Relaxed structures: Sc3AlN4

The Al and Sc atoms of Sc3AlN4 were arranged in different patterns on the sites that they share. All patterns used one cell of 16 atoms with 8 of these sites, and the atoms and the lattice relaxed.

Sc3AlN4 (P2/c), relaxed in PBEsol (VASP):
{"group": "P2/c", "cell": {"a": 5.355, "b": 6.211, "c": 5.368, "beta": 109.31}, "sites": [["Al", "2e", 0, 0.3783, 0.75], ["N", "4g", 0.2365, 0.3827, 0.502], ["N", "4g", 0.2464, 0.1304, 0.9945], ["Sc", "2e", 0, 0.1281, 0.25], ["Sc", "2f", 0.5, 0.1275, 0.75], ["Sc", "2f", 0.5, 0.377, 0.25]]}

Sc3AlN4 (Pmmm), relaxed in PBEsol (VASP):
{"group": "Pmmm", "cell": {"a": 3.091, "b": 4.424, "c": 6.173}, "sites": [["Al", "1a", 0, 0, 0], ["N", "1e", 0, 0.5, 0], ["N", "1g", 0, 0.5, 0.5], ["N", "2s", 0.5, 0, 0.2347], ["Sc", "1c", 0, 0, 0.5], ["Sc", "2t", 0.5, 0.5, 0.2447]]}
